Triclinic SrCo3O4 from first principles

The starting structure is that of SrPd3O4 (Pm-3n), with Pd replaced by Co.

VASP relaxed the atoms and the lattice in PBE+U, with PBE PAW potentials (O, Co, Sr_sv), a 520 eV cutoff, Gaussian smearing of 0.05 eV, U = 3.32 eV on Co d and 4×4×4 k-points along the computed cell's own vectors. r2SCAN was run once at that geometry, with no U, from the same starting spins. The spins are collinear and spin–orbit coupling is left out, so no moment has an orbital part. An atom's moment is the part within a sphere round it, so the atoms' moments needn't add up to the cell's. In a test, such moments on V to Ni lay typically 0.2 to 0.4 μB from measured ordered moments. In a test, a search of spin orders like the one below ended with antiparallel spins for three in four known antiferromagnets, and with parallel ones for seven in eight ferromagnets.

Computing times, on virtual CPUs of a shared server
Method | k-points | Work | Runs | Total CPU time
PBE+U (VASP) | 4×4×4 | 1 cell of 16 atoms, relaxed | 27 | 14 h
r2SCAN (VASP) | 4×4×4 | 1 cell of 16 atoms, fixed geometry | 1 | 4.1 h
A total includes any relaxation, mostly from another method's geometry, and further runs for band edges, spin states, other properties or references, whose cells and meshes can differ.

The relaxed crystal lies within 0.1 Å of the higher symmetry P4222. In a test of crystals so near a higher symmetry, about one in twenty had stopped over 1 meV per atom short of its minimum. The PBE+U formation energy is against the pure elements, each relaxed by the same method but with no U on Co. It includes the fitted corrections of Wang et al. (2021) that the Materials Project uses: −0.687 eV for each O and −1.638 eV for each Co. In a test on known compounds, such values lay typically 0.05 eV per atom from measured enthalpies, and over 0.18 in one case of ten. It doesn't show whether the crystal is stable against other compounds.

Net spin moment of the 16-atom cell: PBE+U gives 0.00 μB, r2SCAN gives 0.00 μB
Formation energy: PBE+U gives −1.578 eV/atom
Volume: PBE+U gives 12.26 Å³ per atom

In PBE+U the state given has antiparallel spins that cancel, and a gap at the computed k-points. Its spins started with sizes of 4 μB on Co. The crystal was first relaxed from a start with parallel spins, and two other patterns of signs were then tried at that geometry. The lower lay 575 meV per atom of Co below the first state, so it was relaxed in its turn and was taken further. The first had parallel spins, with a net moment of 18.00 μB for this cell. An order that wasn't tried may lie lower. While the symmetry was kept, the lowest of these states had partly filled d levels and no gap. So it was relaxed again with no symmetry, which lets the d orbitals fill otherwise. That lowered it by 58 meV per atom, and gave the structure and values here. The orders weren't compared again. Any distortions of under 0.02 Å were then averaged out. The crystal started in the space group Pm-3n and ended in P1. That change may belong to this one state at 0 K, and need not be seen in a sample.

The crystal is triclinic, P1 (No. 1), with a = 5.801 Å, b = 5.803 Å, c = 5.826 Å, α = 89.9°, β = 90.0°, γ = 89.9°. These and the sites are of the conventional cell, and the computed one has 16 atoms.

Element | Site | Position | Spin moment in PBE+U (μB) | Spin moment in r2SCAN (μB)
O | 1a | 0.7365, 0.2487, 0.2391 | 0.04 | 0.04
O | 1a | 0.2592, 0.2488, 0.7593 | −0.06 | −0.07
O | 1a | 0.2609, 0.7473, 0.2373 | −0.06 | −0.08
O | 1a | 0.7381, 0.7493, 0.7578 | 0.05 | 0.05
O | 1a | 0.2366, 0.2494, 0.2606 | −0.05 | −0.06
O | 1a | 0.7598, 0.7468, 0.2599 | 0.05 | 0.07
O | 1a | 0.7605, 0.2490, 0.7374 | 0.06 | 0.08
O | 1a | 0.2355, 0.7497, 0.7359 | −0.05 | −0.06
Co | 1a | 0.7573, 0.9986, 0.4990 | 2.62 | 2.55
Co | 1a | 0.0008, 0.4987, 0.2444 | 2.61 | 2.53
Co | 1a | 0.0014, 0.4988, 0.7418 | 2.61 | 2.53
Co | 1a | 0.2550, 0.9989, 0.4985 | −2.62 | −2.55
Co | 1a | 0.5023, 0.7520, 0.9994 | −2.60 | −2.53
Co | 1a | 0.5014, 0.2452, 0.9982 | −2.60 | −2.52
Sr | 1a | 0.4983, 0.4987, 0.4997 | 0.00 | 0.00
Sr | 1a | 0.9987, 0.9987, 0 | 0.00 | 0.00